Relaxed structures: Ca4LaY3Te8

In Ca4LaY3Te8, one Te atom in 16 (next to 3 Ca, 1 La and 2 Y) was replaced by S, Se or Br. All runs used one cell of 32 atoms, in which the atoms and the lattice relaxed.

Ca4LaY3Te8 (R-3m), relaxed in r2SCAN:
{"group": "R-3m", "cell": {"a": 8.854, "c": 22.079}, "sites": [["Ca", "3a", 0, 0, 0], ["Ca", "9e", 0, 0.5, 0], ["La", "3b", 0, 0, 0.5], ["Te", "6c", 0, 0, 0.2483], ["Te", "18h", 0.0081, 0.5041, 0.7497], ["Y", "9d", 0, 0.5, 0.5]]}

Ca4LaY3Te8 (R-3m), relaxed in PBEsol:
{"group": "R-3m", "cell": {"a": 8.717, "c": 21.791}, "sites": [["Ca", "3a", 0, 0, 0], ["Ca", "9e", 0, 0.5, 0], ["La", "3b", 0, 0, 0.5], ["Te", "6c", 0, 0, 0.2484], ["Te", "18h", 0.008, 0.504, 0.7496], ["Y", "9d", 0, 0.5, 0.5]]}

S substituting for Te (next to 3 Ca, 1 La and 2 Y) in Ca4LaY3Te8 (R-3m), 1 in 16, relaxed in r2SCAN:
32
Lattice="-8.803 -0.002 0.0069 -4.4032 -7.6265 0 4.3894 -2.5342 14.6113" pbc="T T T"
Te -4.402 -5.141 1.823
Te -6.657 -1.241 1.822
Te -2.152 -1.244 1.823
Te -8.812 -5.081 1.872
Y -6.607 -6.354 3.669
Y -2.207 -6.34 3.682
La -4.389 -2.551 3.689
Y -0.016 -2.545 3.682
Te -8.8 -7.559 5.517
Te -4.418 -7.618 5.472
Te -6.66 -3.852 5.517
Te -2.14 -3.849 5.583
Ca -2.212 -8.892 7.309
Ca -6.616 -8.758 7.444
Ca -8.68 -5.157 7.449
Ca -4.53 -5.144 7.444
S -6.67 -6.318 9.133
Te -2.152 -6.331 9.129
Te 0.004 -2.598 9.129
Te -4.428 -2.528 9.174
Y -8.622 -7.512 10.851
La -4.569 -7.531 10.861
Y -6.611 -4.03 10.851
Y -2.22 -3.803 10.928
Te -2.166 -8.918 12.622
Te -0.024 -5.07 12.738
Te -6.667 -8.932 12.792
Te -4.404 -5.013 12.792
Ca -4.38 -10.138 14.579
Ca -0.054 -10.137 14.576
Ca -2.216 -6.391 14.579
Ca -6.617 -6.348 14.584

S substituting for Te (next to 3 Ca, 1 La and 2 Y) in Ca4LaY3Te8 (R-3m), 1 in 16, relaxed in PBEsol:
32
Lattice="-8.6696 -0.0025 0.0064 -4.337 -7.5119 0 4.3235 -2.4962 14.4151" pbc="T T T"
Te -4.336 -5.063 1.795
Te -8.68 -5.005 1.844
Te -6.554 -1.224 1.795
Te -2.12 -1.226 1.795
Y -6.506 -6.259 3.618
Y -2.175 -6.242 3.634
La -4.318 -2.515 3.643
Y -0.019 -2.507 3.634
Te -4.351 -7.504 5.401
Te -8.669 -7.446 5.442
Te -6.56 -3.793 5.442
Te -2.107 -3.792 5.527
Ca -2.177 -8.759 7.208
Ca -6.519 -8.617 7.346
Ca -4.471 -5.07 7.346
Ca -8.538 -5.087 7.356
S -6.562 -6.227 9.022
Te -2.123 -6.235 8.998
Te 0.001 -2.556 8.998
Te -4.36 -2.49 9.05
Y -8.502 -7.398 10.7
La -4.49 -7.423 10.711
Y -6.518 -3.962 10.7
Y -2.18 -3.749 10.78
Te -2.128 -8.787 12.44
Te -6.567 -8.796 12.618
Te -0.022 -4.995 12.574
Te -4.34 -4.938 12.618
Ca -4.311 -9.983 14.382
Ca -0.054 -9.985 14.381
Ca -6.516 -6.254 14.395
Ca -2.184 -6.299 14.382

Se substituting for Te (next to 3 Ca, 1 La and 2 Y) in Ca4LaY3Te8 (R-3m), 1 in 16, relaxed in r2SCAN:
32
Lattice="-8.819 -0.0016 0.0046 -4.4108 -7.6398 0 4.4013 -2.5411 14.6524" pbc="T T T"
Te -4.411 -5.153 1.826
Te -6.669 -1.243 1.827
Te -2.154 -1.243 1.826
Te -8.824 -5.092 1.874
Y -6.616 -6.366 3.673
Y -2.209 -6.356 3.681
La -4.4 -2.553 3.685
Y -0.011 -2.549 3.681
Te -8.818 -7.575 5.52
Te -4.42 -7.635 5.476
Te -6.671 -3.856 5.52
Te -2.146 -3.854 5.567
Ca 2.2 -1.27 7.325
Ca -6.624 -8.83 7.407
Ca -8.743 -5.139 7.415
Ca -4.487 -5.128 7.407
Se -6.676 -6.332 9.16
Te -2.156 -6.338 9.151
Te 0.001 -2.604 9.151
Te -4.424 -2.539 9.197
Y -8.719 -7.573 10.926
La -4.51 -7.583 10.928
Y -6.623 -3.942 10.926
Y -2.215 -3.814 10.974
Te -2.163 -8.938 12.718
Te -6.677 -8.942 12.826
Te -0.012 -5.086 12.778
Te -4.416 -5.026 12.826
Ca -4.4 -10.168 14.635
Ca -0.033 -10.168 14.632
Ca -6.624 -6.362 14.643
Ca -2.216 -6.386 14.635

Se substituting for Te (next to 3 Ca, 1 La and 2 Y) in Ca4LaY3Te8 (R-3m), 1 in 16, relaxed in PBEsol:
32
Lattice="-8.6851 -0.0017 0.0043 -4.344 -7.524 0 4.3349 -2.5027 14.4593" pbc="T T T"
Te -4.344 -5.073 1.8
Te -8.691 -5.014 1.847
Te -6.566 -1.225 1.8
Te -2.122 -1.226 1.8
Y -6.516 -6.27 3.624
Y -2.177 -6.259 3.633
La -4.331 -2.515 3.639
Y -0.012 -2.51 3.633
Te -8.685 -7.46 5.448
Te -4.353 -7.519 5.406
Te -6.57 -3.797 5.448
Te -2.113 -3.796 5.505
Ca 2.167 -1.251 7.227
Ca -6.525 -8.692 7.311
Ca -8.605 -5.064 7.321
Ca -4.423 -5.052 7.311
Se -6.57 -6.239 9.04
Te -2.125 -6.243 9.026
Te 0 -2.563 9.026
Te -4.359 -2.5 9.074
Y -8.588 -7.455 10.779
La -4.438 -7.47 10.783
Y -6.526 -3.883 10.779
Y -2.179 -3.758 10.828
Te -2.127 -8.804 12.543
Te -0.014 -5.008 12.616
Te -6.575 -8.808 12.659
Te -4.347 -4.95 12.659
Ca -4.33 -10.011 14.442
Ca -0.033 -10.013 14.44
Ca -2.183 -6.293 14.442
Ca -6.523 -6.266 14.45

Br substituting for Te (next to 3 Ca, 1 La and 2 Y) in Ca4LaY3Te8 (R-3m), 1 in 16, relaxed in r2SCAN:
32
Lattice="-8.8284 -0.0134 0.0131 -4.4258 -7.6657 0 4.3884 -2.5337 14.6897" pbc="T T T"
Te -4.425 -5.176 1.83
Te -2.156 -1.246 1.83
Te -8.834 -5.121 1.878
Te -6.687 -1.25 1.875
Y -6.63 -6.393 3.685
Y -2.212 -6.358 3.684
La -4.396 -2.572 3.693
Y -0.026 -2.572 3.684
Te -4.424 -7.667 5.488
Te -8.833 -7.616 5.543
Te -6.673 -3.874 5.543
Te -2.141 -3.874 5.537
Ca -4.396 -5.104 7.317
Ca -2.203 -1.307 7.317
Ca -2.229 -8.934 7.391
Ca -8.812 -5.134 7.357
Te -2.162 -6.317 9.145
Te -0.036 -2.635 9.145
Br -6.693 -6.357 9.213
Te -4.396 -2.572 9.17
La -4.339 -7.716 11.001
Y -2.243 -3.815 11.021
Y -0.26 -7.81 11.058
Y 2.208 -3.536 11.058
Te 0.014 -5.118 12.728
Te -6.719 -8.933 12.816
Te -4.475 -5.046 12.816
Te -2.256 -8.918 13.031
Ca 2.172 -6.364 14.683
Ca -2.233 -6.314 14.69
Ca -4.425 -2.556 14.681
Ca -0.074 -2.574 14.69

Br substituting for Te (next to 3 Ca, 1 La and 2 Y) in Ca4LaY3Te8 (R-3m), 1 in 16, relaxed in PBEsol:
32
Lattice="-8.6828 -0.0108 0.0073 -4.3508 -7.5358 0 4.3262 -2.4977 14.4995" pbc="T T T"
Ca -2.182 -3.764 0.004
Te -4.349 -5.09 1.809
Te -8.686 -5.033 1.842
Te -6.576 -1.227 1.819
Te -2.117 -1.224 1.809
Y -10.848 -6.279 3.645
Y -6.527 -6.279 3.639
Y -8.688 -2.537 3.645
La -4.339 -2.519 3.64
Te -4.355 -7.534 5.417
Te -8.68 -7.486 5.478
Te -6.559 -3.812 5.478
Te -2.113 -3.804 5.467
Ca -4.321 -5.023 7.243
Ca -2.161 -1.282 7.243
Ca -2.191 -8.782 7.258
Ca -8.677 -5.038 7.268
Te -2.119 -6.238 9.049
Te -0.008 -2.581 9.049
Br -6.614 -6.229 9.087
Te -4.343 -2.517 9.06
La -4.365 -7.527 10.842
Y -0.09 -7.602 10.89
Y -2.207 -3.75 10.868
Y 2.188 -3.657 10.89
Te 0.005 -5.026 12.599
Te -6.585 -8.802 12.687
Te -2.19 -8.783 12.72
Te -4.371 -4.968 12.687
Ca -2.18 -6.248 14.499
Ca -0.03 -2.524 14.499
Ca 4.318 -2.493 14.474
